Relaxed structures: ScTi2Fe3

In ScTi2Fe3, a fraction x of the Ti atoms was replaced by Ta. Every composition used one cell of 12 atoms with 4 of these sites, and the atoms and the lattice relaxed.

Sc2TaTi3Fe6 (I4mm), relaxed in PBEsol:
{"group": "I4mm", "cell": {"a": 4.203, "c": 18.045}, "sites": [["Fe", "4b", 0, 0.5, 0.0915], ["Fe", "4b", 0, 0.5, 0.2504], ["Fe", "4b", 0, 0.5, 0.4074], ["Sc", "2a", 0, 0, 0.4995], ["Sc", "2a", 0, 0, 0.9982], ["Ta", "2a", 0, 0, 0.1685], ["Ti", "2a", 0, 0, 0.3342], ["Ti", "2a", 0, 0, 0.6681], ["Ti", "2a", 0, 0, 0.8329]]}

Sc2TaTi3Fe6 (I4mm), relaxed in r2SCAN+rVV10:
{"group": "I4mm", "cell": {"a": 4.224, "c": 18.143}, "sites": [["Fe", "4b", 0, 0.5, 0.0919], ["Fe", "4b", 0, 0.5, 0.2502], ["Fe", "4b", 0, 0.5, 0.4073], ["Sc", "2a", 0, 0, 0.4994], ["Sc", "2a", 0, 0, 0.9982], ["Ta", "2a", 0, 0, 0.1684], ["Ti", "2a", 0, 0, 0.3341], ["Ti", "2a", 0, 0, 0.6681], ["Ti", "2a", 0, 0, 0.8329]]}

Sc2TaTi3Fe6 (I4mm), relaxed in HSE06:
{"group": "I4mm", "cell": {"a": 4.232, "c": 18.178}, "sites": [["Fe", "4b", 0, 0.5, 0.0922], ["Fe", "4b", 0, 0.5, 0.25], ["Fe", "4b", 0, 0.5, 0.4072], ["Sc", "2a", 0, 0, 0.4994], ["Sc", "2a", 0, 0, 0.9981], ["Ta", "2a", 0, 0, 0.1683], ["Ti", "2a", 0, 0, 0.3343], ["Ti", "2a", 0, 0, 0.6679], ["Ti", "2a", 0, 0, 0.8332]]}

ScTaTiFe3 (I4/mmm), relaxed in PBEsol:
{"group": "I4/mmm", "cell": {"a": 4.228, "c": 18.17}, "sites": [["Fe", "4d", 0, 0.5, 0.25], ["Fe", "8g", 0, 0.5, 0.0919], ["Sc", "2a", 0, 0, 0], ["Sc", "2b", 0, 0, 0.5], ["Ta", "4e", 0, 0, 0.1679], ["Ti", "4e", 0, 0, 0.3338]]}

ScTaTiFe3 (I4/mmm), relaxed in r2SCAN+rVV10:
{"group": "I4/mmm", "cell": {"a": 4.25, "c": 18.246}, "sites": [["Fe", "4d", 0, 0.5, 0.25], ["Fe", "8g", 0, 0.5, 0.0922], ["Sc", "2a", 0, 0, 0], ["Sc", "2b", 0, 0, 0.5], ["Ta", "4e", 0, 0, 0.1678], ["Ti", "4e", 0, 0, 0.3339]]}

ScTaTiFe3 (I4/mmm), relaxed in HSE06:
{"group": "I4/mmm", "cell": {"a": 4.263, "c": 18.293}, "sites": [["Fe", "4d", 0, 0.5, 0.25], ["Fe", "8g", 0, 0.5, 0.0926], ["Sc", "2a", 0, 0, 0], ["Sc", "2b", 0, 0, 0.5], ["Ta", "4e", 0, 0, 0.1676], ["Ti", "4e", 0, 0, 0.3343]]}

Sc2Ta3TiFe6 (I4mm), spin-polarized, relaxed in PBEsol:
{"group": "I4mm", "cell": {"a": 4.258, "c": 18.25}, "sites": [["Fe", "4b", 0, 0.5, 0.0909], ["Fe", "4b", 0, 0.5, 0.2506], ["Fe", "4b", 0, 0.5, 0.4081], ["Sc", "2a", 0, 0, 0.4985], ["Sc", "2a", 0, 0, 0.9996], ["Ta", "2a", 0, 0, 0.1683], ["Ta", "2a", 0, 0, 0.6673], ["Ta", "2a", 0, 0, 0.8334], ["Ti", "2a", 0, 0, 0.3338]]}

Sc2Ta3TiFe6 (I4mm), spin-polarized, relaxed in r2SCAN+rVV10:
{"group": "I4mm", "cell": {"a": 4.287, "c": 18.406}, "sites": [["Fe", "4b", 0, 0.5, 0.0917], ["Fe", "4b", 0, 0.5, 0.2505], ["Fe", "4b", 0, 0.5, 0.4078], ["Sc", "2a", 0, 0, 0.4983], ["Sc", "2a", 0, 0, 0.9995], ["Ta", "2a", 0, 0, 0.1681], ["Ta", "2a", 0, 0, 0.6673], ["Ta", "2a", 0, 0, 0.8333], ["Ti", "2a", 0, 0, 0.3335]]}

ScTa2Fe3 (P4/mmm), spin-polarized, relaxed in r2SCAN:
{"group": "P4/mmm", "cell": {"a": 3.056, "c": 9.354}, "sites": [["Fe", "1d", 0.5, 0.5, 0.5], ["Fe", "2h", 0.5, 0.5, 0.1854], ["Sc", "1a", 0, 0, 0], ["Ta", "2g", 0, 0, 0.3339]]}

ScTa2Fe3 (P4/mmm), spin-polarized, relaxed in PBEsol:
{"group": "P4/mmm", "cell": {"a": 3.024, "c": 9.217}, "sites": [["Fe", "1d", 0.5, 0.5, 0.5], ["Fe", "2h", 0.5, 0.5, 0.1822], ["Sc", "1a", 0, 0, 0], ["Ta", "2g", 0, 0, 0.3338]]}

ScTa2Fe3 (P4/mmm), spin-polarized, relaxed in r2SCAN+rVV10:
{"group": "P4/mmm", "cell": {"a": 3.045, "c": 9.322}, "sites": [["Fe", "1d", 0.5, 0.5, 0.5], ["Fe", "2h", 0.5, 0.5, 0.1847], ["Sc", "1a", 0, 0, 0], ["Ta", "2g", 0, 0, 0.3339]]}

ScTa2Fe3 (P4/mmm), spin-polarized, relaxed in HSE06 (doubtful):
{"group": "P4/mmm", "cell": {"a": 3.209, "c": 9.498}, "sites": [["Fe", "1d", 0.5, 0.5, 0.5], ["Fe", "2h", 0.5, 0.5, 0.1948], ["Sc", "1a", 0, 0, 0], ["Ta", "2g", 0, 0, 0.3364]]}
